Relaxed structures: NbLi

In NbLi, a fraction x of the Nb atoms was replaced by Ti. Every composition used one cell of 8 atoms with 4 of these sites, and the atoms and the lattice relaxed.

TiNbLi2 (P4/mmm), relaxed in PBEsol:
{"group": "P4/mmm", "cell": {"a": 4.347, "c": 3.16}, "sites": [["Li", "2e", 0, 0.5, 0.5], ["Nb", "1c", 0.5, 0.5, 0], ["Ti", "1a", 0, 0, 0]]}

TiLi (Pm-3m), spin-polarized, relaxed in PBEsol:
{"group": "Pm-3m", "cell": {"a": 3.139}, "sites": [["Li", "1b", 0.5, 0.5, 0.5], ["Ti", "1a", 0, 0, 0]]}
